Relaxed structures: LaTaN2O

Films of LaTaN2O with (010) faces were cut to different thicknesses. Each has the bulk's composition, and bare surfaces. Indices refer to the conventional cell of the ordered crystal (P21/m). The in-plane lattice was held at the bulk's, and all atoms relaxed.

LaTaN2O (P21/m), relaxed in PBEsol:
{"group": "P2_1/m", "cell": {"a": 5.822, "b": 3.9, "c": 8.089, "beta": 110.14}, "sites": [["La", "2e", 0.2281, 0.75, 0.1782], ["N", "2e", 0.0179, 0.25, 0.614], ["N", "2e", 0.034, 0.75, 0.8667], ["O", "2e", 0.4778, 0.75, 0.7396], ["Ta", "2e", 0.1363, 0.75, 0.6635]]}

LaTaN2O (P21/m), relaxed in r2SCAN:
{"group": "P2_1/m", "cell": {"a": 5.864, "b": 3.951, "c": 8.073, "beta": 110.57}, "sites": [["La", "2e", 0.227, 0.75, 0.1814], ["N", "2e", 0.032, 0.25, 0.6142], ["N", "2e", 0.0381, 0.75, 0.8655], ["O", "2e", 0.4802, 0.75, 0.7339], ["Ta", "2e", 0.14, 0.75, 0.6629]]}

LaTaN2O (P21/m), relaxed in r2SCAN+D3(BJ)-ATM:
{"group": "P2_1/m", "cell": {"a": 5.843, "b": 3.959, "c": 8.021, "beta": 110.73}, "sites": [["La", "2e", 0.2268, 0.75, 0.1832], ["N", "2e", 0.0378, 0.25, 0.6148], ["N", "2e", 0.0405, 0.75, 0.866], ["O", "2e", 0.4838, 0.75, 0.7315], ["Ta", "2e", 0.1424, 0.75, 0.6627]]}

The (010) surface of LaTaN2O (P21/m), 3.9 Å film, relaxed in HSE06:
10
Lattice="8.1247 -0.0163 0 -2.0244 5.5023 0 0 0 14.9499" pbc="T T F"
N 2.736 5.485 6.32
La 5.093 4.432 6.444
N -0.754 5.141 6.703
Ta 1.054 4.593 6.968
O 1.23 2.757 7.146
O 4.87 2.729 7.804
Ta 5.046 0.893 7.982
N 6.854 0.345 8.247
La 1.008 1.054 8.506
N 3.364 0.001 8.63

The (010) surface of LaTaN2O (P21/m), 3.9 Å film, relaxed in PBEsol:
10
Lattice="8.0892 0.0001 0 -2.0045 5.4659 0 0 0 14.9499" pbc="T T F"
N 4.745 0.008 6.32
La 5.077 4.416 6.442
N -0.752 5.104 6.716
Ta 1.067 4.559 6.957
O 1.256 2.717 7.111
O 4.828 2.749 7.839
Ta 5.018 0.907 7.993
N 6.837 0.362 8.234
La 1.008 1.05 8.507
N 1.34 5.458 8.63

The (010) surface of LaTaN2O (P21/m), 3.9 Å film, relaxed in r2SCAN:
10
Lattice="8.0746 -0.0441 0 -2.0308 5.5013 0 0 0 14.9499" pbc="T T F"
N 4.722 0.012 6.311
La 5.03 4.388 6.447
N -0.776 5.119 6.701
Ta 1.036 4.571 6.952
O 1.252 2.727 7.066
O 4.792 2.73 7.884
Ta 5.008 0.886 7.998
N 6.82 0.338 8.248
La 1.014 1.069 8.503
N 1.321 5.446 8.639

The (010) surface of LaTaN2O (P21/m), 3.9 Å film, relaxed in r2SCAN+D3(BJ)-ATM:
10
Lattice="8.0197 -0.0592 0 -2.0274 5.4799 0 0 0 14.9499" pbc="T T F"
N 4.693 0.031 6.311
La 4.975 4.344 6.457
N -0.789 5.095 6.69
Ta 1.021 4.544 6.935
O 1.255 2.702 7.014
O 4.738 2.719 7.936
Ta 4.972 0.876 8.015
N 6.781 0.326 8.26
La 1.017 1.077 8.493
N 1.299 5.39 8.639

The (010) surface of LaTaN2O (P21/m), 5.8 Å film, relaxed in HSE06:
15
Lattice="8.1247 -0.0163 0 -2.0244 5.5023 0 0 0 16.8998" pbc="T T F"
N -0.851 5.175 6.358
N 4.879 0.059 6.527
La 5.102 4.298 6.56
Ta 0.998 4.74 6.673
O 1.195 2.939 6.806
N 3.052 0.004 8.45
N 6.936 0.092 8.45
Ta 5.077 0.735 8.45
La 0.943 1.281 8.45
O 5.109 2.644 8.45
O 1.195 2.939 10.094
Ta 0.998 4.74 10.227
La 5.102 4.298 10.34
N 4.879 0.059 10.373
N -0.851 5.175 10.542

The (010) surface of LaTaN2O (P21/m), 5.8 Å film, relaxed in PBEsol:
15
Lattice="8.0892 0.0001 0 -2.0045 5.4659 0 0 0 16.8998" pbc="T T F"
N -0.853 5.152 6.386
N 4.866 0.08 6.521
La 5.079 4.278 6.565
Ta 1.01 4.713 6.67
O 1.213 2.907 6.794
N 6.907 0.102 8.45
Ta 5.05 0.75 8.45
La 0.935 1.269 8.45
O 5.088 2.661 8.45
N 1.038 5.463 8.45
O 1.213 2.907 10.106
Ta 1.01 4.713 10.229
La 5.079 4.278 10.334
N 4.866 0.08 10.379
N -0.853 5.152 10.514

The (010) surface of LaTaN2O (P21/m), 5.8 Å film, relaxed in r2SCAN:
15
Lattice="8.0746 -0.0441 0 -2.0308 5.5013 0 0 0 16.8998" pbc="T T F"
N -0.877 5.152 6.349
N 4.833 0.099 6.5
La 5.03 4.259 6.538
Ta 0.982 4.724 6.659
O 1.238 2.919 6.778
N 6.878 0.063 8.45
Ta 5.035 0.734 8.45
La 0.934 1.28 8.45
O 5.065 2.64 8.45
N 1.004 5.451 8.45
O 1.238 2.919 10.122
Ta 0.982 4.724 10.241
N 4.833 0.099 10.4
La 5.03 4.259 10.362
N -0.877 5.152 10.551

The (010) surface of LaTaN2O (P21/m), 5.8 Å film, relaxed in r2SCAN+D3(BJ)-ATM:
15
Lattice="8.0197 -0.0592 0 -2.0274 5.4799 0 0 0 16.8998" pbc="T T F"
N -0.89 5.118 6.346
N 4.792 0.124 6.489
La 4.968 4.221 6.532
Ta 0.97 4.695 6.651
O 1.263 2.894 6.764
N 6.824 0.049 8.45
Ta 4.995 0.733 8.45
La 0.928 1.271 8.45
O 5.02 2.635 8.45
N 0.987 5.399 8.45
O 1.263 2.894 10.136
Ta 0.97 4.695 10.249
N 4.792 0.124 10.411
La 4.968 4.221 10.368
N -0.89 5.118 10.554

The (010) surface of LaTaN2O (P21/m), 7.8 Å film, relaxed in HSE06:
20
Lattice="8.1247 -0.0163 0 -2.0244 5.5023 0 0 0 18.8497" pbc="T T F"
N 4.828 0.045 6.456
La 5.129 4.328 6.497
N -0.814 5.192 6.453
Ta 1.008 4.697 6.794
O 1.208 2.882 6.856
O 5.06 2.651 8.238
N 6.954 0.182 8.302
Ta 5.113 0.768 8.273
La 0.997 1.231 8.417
N 1.119 5.403 8.579
N 4.981 0.083 10.271
La 5.103 4.255 10.433
N -0.853 5.304 10.548
O 1.04 2.835 10.612
Ta 0.988 4.718 10.577
O 4.892 2.604 11.994
Ta 5.092 0.789 12.055
N 6.914 0.294 12.397
La 0.971 1.158 12.353
N 1.273 5.441 12.394

The (010) surface of LaTaN2O (P21/m), 7.8 Å film, relaxed in PBEsol:
20
Lattice="8.0892 0.0001 0 -2.0045 5.4659 0 0 0 18.8497" pbc="T T F"
N 4.824 0.059 6.46
La 5.117 4.328 6.502
N -0.811 5.188 6.474
O 1.195 2.857 6.844
Ta 1.017 4.679 6.797
O 5.04 2.677 8.247
N 6.935 0.203 8.315
Ta 5.09 0.788 8.281
La 0.997 1.241 8.437
N 1.125 5.373 8.586
N 4.96 0.093 10.264
La 5.088 4.225 10.412
N -0.85 5.263 10.535
O 1.045 2.789 10.602
Ta 0.994 4.678 10.568
O 4.889 2.609 12.005
Ta 5.067 0.787 12.053
La 0.968 1.138 12.348
N 6.896 0.278 12.376
N 1.261 5.407 12.39

The (010) surface of LaTaN2O (P21/m), 7.8 Å film, relaxed in r2SCAN:
20
Lattice="8.0746 -0.0441 0 -2.0308 5.5013 0 0 0 18.8497" pbc="T T F"
N 4.787 0.079 6.426
N -0.834 5.159 6.437
La 5.062 4.292 6.473
O 1.254 2.85 6.796
Ta 0.997 4.669 6.767
N 6.907 0.164 8.298
Ta 5.072 0.764 8.269
O 5 2.653 8.265
La 1.005 1.235 8.411
N 1.106 5.335 8.568
N 4.938 0.122 10.282
La 5.039 4.222 10.439
O 1.044 2.805 10.585
Ta 0.972 4.693 10.581
N -0.863 5.293 10.552
Ta 5.047 0.788 12.082
O 4.79 2.607 12.054
N 6.878 0.299 12.413
La 0.982 1.165 12.377
N 1.257 5.378 12.423

The (010) surface of LaTaN2O (P21/m), 7.8 Å film, relaxed in r2SCAN+D3(BJ)-ATM:
20
Lattice="8.0197 -0.0592 0 -2.0274 5.4799 0 0 0 18.8497" pbc="T T F"
N 4.752 0.101 6.414
N -0.843 5.112 6.431
La 5.001 4.249 6.471
O 1.292 2.817 6.764
Ta 0.991 4.631 6.75
N 6.859 0.151 8.302
Ta 5.032 0.76 8.27
O 4.947 2.646 8.283
La 1.009 1.224 8.403
N 1.099 5.272 8.559
N 4.894 0.149 10.291
La 4.984 4.196 10.446
N -0.866 5.269 10.548
O 1.045 2.775 10.566
Ta 0.961 4.661 10.58
Ta 5.001 0.79 12.099
O 4.701 2.604 12.086
N 6.835 0.309 12.419
La 0.992 1.171 12.379
N 1.24 5.32 12.436
